Relaxed structures: VPt14Ni

One point defect at a time was put into VPt14Ni: Pt vacancy (site 4 of 5); Pt vacancy (site 5 of 5). The perfect cell has 32 atoms. Its lattice was held, and the atoms relaxed.

A neutral Pt vacancy (site 4 of 5) in VPt14Ni (P4/mmm), 32-atom cell, spin-polarized, relaxed in r2SCAN:
{"group": "Fmmm", "cell": {"a": 10.999, "b": 10.999, "c": 15.762}, "sites": [["Ni", "8g", 0.2441, 0, 0.5], ["Pt", "4a", 0, 0, 0], ["Pt", "8c", 0, 0.25, 0.25], ["Pt", "8d", 0.25, 0, 0.25], ["Pt", "8e", 0.25, 0.25, 0], ["Pt", "8f", 0.25, 0.25, 0.25], ["Pt", "8i", 0, 0, 0.2518], ["Pt", "32p", 0.121, 0.1218, 0.3852], ["Pt", "32p", 0.1259, 0.1262, 0.1201], ["V", "8h", 0, 0.2452, 0.5]]}

A neutral Pt vacancy (site 4 of 5) in VPt14Ni (P4/mmm), 32-atom cell, spin-polarized, relaxed in PBEsol:
{"group": "Fmmm", "cell": {"a": 10.958, "b": 10.958, "c": 15.576}, "sites": [["Ni", "8g", 0.2462, 0, 0.5], ["Pt", "4a", 0, 0, 0], ["Pt", "8c", 0, 0.25, 0.25], ["Pt", "8d", 0.25, 0, 0.25], ["Pt", "8e", 0.25, 0.25, 0], ["Pt", "8f", 0.25, 0.25, 0.25], ["Pt", "8i", 0, 0, 0.2518], ["Pt", "32p", 0.1211, 0.1217, 0.3849], ["Pt", "32p", 0.1258, 0.1263, 0.1205], ["V", "8h", 0, 0.2462, 0.5]]}

A neutral Pt vacancy (site 5 of 5) in VPt14Ni (P4/mmm), 32-atom cell, spin-polarized, relaxed in r2SCAN:
31
Lattice="-5.4993 5.4993 0 5.4993 5.4993 0 0 -5.4993 -7.8809" pbc="T T T"
Ni -2.741 -2.741 -7.864
V -5.491 0.008 -7.873
V -0.003 -0.003 -7.879
Pt 2.735 0.004 -7.851
Pt 0.004 2.735 -7.851
Pt 0.042 -2.805 -7.844
Pt -2.805 0.042 -7.844
Ni -2.772 2.727 -7.838
Pt -1.387 -1.387 -6.034
Pt 1.353 -1.426 -5.975
Pt 4.223 1.347 -5.98
Pt -1.426 1.353 -5.975
Pt 1.37 1.37 -5.962
Pt -1.394 4.105 -5.989
Pt 1.347 4.223 -5.98
Pt -2.766 0.016 -3.983
Pt 2.762 -0.001 -3.959
Pt -5.483 2.734 -3.983
Pt -2.785 2.714 -3.987
Pt -0.001 2.762 -3.959
Pt 0.04 5.539 -3.987
Pt -0.013 -0.013 -3.943
Pt 2.769 2.769 -3.941
Pt -1.372 1.385 -1.897
Pt 1.381 1.381 -1.89
Pt -4.114 4.128 -1.897
Pt -1.37 4.129 -1.92
Pt 1.36 4.141 -1.894
Pt 4.145 4.145 -1.865
Pt -1.359 6.859 -1.894
Pt 1.384 6.883 -1.89

A neutral Pt vacancy (site 5 of 5) in VPt14Ni (P4/mmm), 32-atom cell, spin-polarized, relaxed in PBEsol:
31
Lattice="-5.479 5.479 0 5.479 5.479 0 0 -5.479 -7.7878" pbc="T T T"
Ni -2.728 -2.728 -7.759
V -5.461 0.018 -7.783
V 0.015 0.015 -7.785
Pt 2.717 0.001 -7.762
Ni -2.761 2.718 -7.76
Pt 0.001 2.717 -7.762
Pt 0.067 -2.822 -7.748
Pt -2.822 0.067 -7.748
Pt -1.368 -1.368 -5.967
Pt 1.365 -1.433 -5.911
Pt 4.199 1.348 -5.915
Pt -1.433 1.365 -5.911
Pt 1.365 1.365 -5.901
Pt -1.372 4.107 -5.909
Pt 1.348 4.199 -5.915
Pt -2.76 0.019 -3.933
Pt -0.017 -0.017 -3.912
Pt -5.46 2.72 -3.933
Pt -2.766 2.713 -3.932
Pt -0.003 2.751 -3.909
Pt 2.763 2.763 -3.903
Pt -2.728 5.476 -3.909
Pt 0.028 5.507 -3.929
Pt -1.374 1.382 -1.868
Pt 1.36 1.36 -1.905
Pt -4.097 4.105 -1.868
Pt 1.357 4.114 -1.867
Pt -1.365 6.836 -1.867
Pt 1.369 6.848 -1.879
Pt -1.369 4.11 -1.848
Pt 4.127 4.127 -1.838
